Mo3Co3Sn2Si2 (Pm)

Mo3Co3Sn2Si2 was built from Mo3Co3Ge2Si2 (Pm; itself made from Co3Ge2 by substitution) by replacing Ge by Sn.

How was it computed?
The geometry is from r2SCAN (our DFT code, 500 eV cutoff) under symmetry constraints. Values from PBEsol (our DFT code) and the machine-learned potential PET-OMat-S follow a separate relaxation.

Computing times, on virtual CPUs of a shared Intel Xeon (Granite Rapids) server
Method | k-points | One run
r2SCAN (our DFT code) | 5×8×4 | 3.1 min on 2 CPUs
r2SCAN (GPAW) | 5×8×4 | not given
PBEsol (our DFT code) | 5×8×4 | 2.9 min on 1 CPU
r2SCAN+rVV10 (our DFT code) | 5×8×4 | 3.4 min on 2 CPUs
PET-OMat-S | n/a | under 1 s on 1 CPU
One run is the wall time to compute the 10-atom cell from scratch, at fixed geometry with those k-points, plus any analysis of its bands, orbitals and charges, which differs between methods.

The properties listed below are for a state with no moment on Co. The density of states is a broadened average over interpolated bands, and can be 20% or more from the value at the Fermi level itself. The k-mesh alone can make changes of about 3% in the density of states, so its trend here is hardly resolved.

Where are the atoms?
The crystal is monoclinic (Pm). Its primitive cell in POSCAR format:
Mo3Co3Sn2Si2
1.0
6.2639 0 0.0102
0 3.591 0
0.0259 0 6.7637
Si Co Sn Mo
2 3 2 3
Direct
0.4832 0.5 0.1777
0.5538 0 0.6828
0.7115 0 0.2571
0.4268 0 0.0008
0.5586 0.5 0.4973
0.0319 0 0.0233
0.9469 0.5 0.4879
0.2902 0 0.3874
0.2668 0.5 0.7691
0.7304 0.5 0.8833

What is known of its stability?
At 0 K, PET-OMat-S finds no imaginary vibration in a supercell of 20 atoms.

What does the calculation predict?
Method | Formation energy (eV/atom) | Volume per atom (Å³) | Bulk modulus (GPa) | Density of states within 0.4 eV of E_F (states/eV per atom)
r2SCAN | 0.016 | 15.21 | n/a | 0.86
PBEsol | −0.123 | 15.00 | n/a | 0.95
PET-OMat-S | −0.083 | 15.50 | 153 | n/a

It has no band gap in r2SCAN, and the states at the Fermi level are mainly Mo d and Co d.